Relaxed structures: KYHf2S6

In KYHf2S6, every S atom was replaced by O, Se or Te. Each began in the structure of KYHf2S6, and the atoms and the lattice relaxed within its symmetry.

KYHf2Se6 (Amm2), held on the lattice of KYHf2S6, relaxed in PBEsol (VASP):
{"group": "Amm2", "cell": {"a": 9.813, "b": 6.856, "c": 7.15}, "sites": [["Hf", "4c", 0.2464, 0, 0.5415], ["K", "2a", 0, 0, 0.0025], ["Se", "2a", 0, 0, 0.4783], ["Se", "2b", 0.5, 0, 0.5278], ["Se", "8f", 0.2919, 0.2302, 0.2599], ["Y", "2b", 0.5, 0, 0.9266]]}
